Al7InP3As2Sb3 (Pm)

Al7InP3As2Sb3 was derived from In8P3As2Sb3 (Pm; itself made from In4P3As by substitution) by replacing 87.5% of the In by Al in an ordered pattern.

How was it computed?
The geometry is from r2SCAN (VASP, 450 eV cutoff) under symmetry constraints. Single-point runs followed with the hybrid HSE06+D3(BJ) (VASP).

Computing times, on virtual CPUs of a shared Intel Xeon server
Method | k-points | One run
r2SCAN (VASP) | 3×3×3 | 5.6 min on 1 CPU
HSE06+D3(BJ) (VASP) | 2×2×2 | 3.3 min on 4 CPUs
One run is the wall time to compute the 16-atom cell from scratch, at fixed geometry with those k-points, plus any analysis of its bands, orbitals and charges, which differs between methods.

The formation energy's elemental references include orthorhombic P.

Where are the atoms?
data_Al7InP3As2Sb3
_symmetry_space_group_name_H-M 'Pm'
_symmetry_Int_Tables_number 6
_cell_length_a 7.143
_cell_length_b 8.239
_cell_length_c 7.154
_cell_angle_alpha 90
_cell_angle_beta 109.17
_cell_angle_gamma 90
loop_
_atom_site_label
_atom_site_fract_x
_atom_site_fract_y
_atom_site_fract_z
P1 0.8727 0 0.6241
P2 0.3942 0.5 0.1329
P3 0.8709 0.5 0.607
As1 0.3746 0.2563 0.6252
Al1 0.9872 0 0.9732
Al2 0.0013 0.249 0.5191
Al3 0.4874 0.2678 0.9911
Al4 0.5099 0 0.5237
In1 0.019 0.5 0.986
Al5 0.5067 0.5 0.4927
Sb1 0.3731 0 0.1271
Sb2 0.8699 0.2435 0.1313

What does the calculation predict?
Method | Band gap (eV) | Formation energy (eV/atom) | Volume per atom (Å³) | Harmonic-mean electron mass (m_e)
r2SCAN | 0.81 | −0.435 | 24.86 | 0.299
HSE06+D3(BJ) | 1.17 | n/a | n/a | n/a

In r2SCAN the gap is indirect; the valence edge is mainly Sb p; the conduction edge is mainly Al p and As s. PBEsol in the program VASP disagrees on the formation energy, giving −0.275 eV/atom. The machine-learned potential PET-OMAD-S disagrees on the formation energy, giving −0.286 eV/atom.

What is known of its stability?
At 0 K, the machine-learned potential PET-OMAD-S finds no imaginary vibration at the zone centre. Its r2SCAN energy of mixing from In8P3As2Sb3 and Al8P3As2Sb3 in the Pm structure is +13 meV/atom.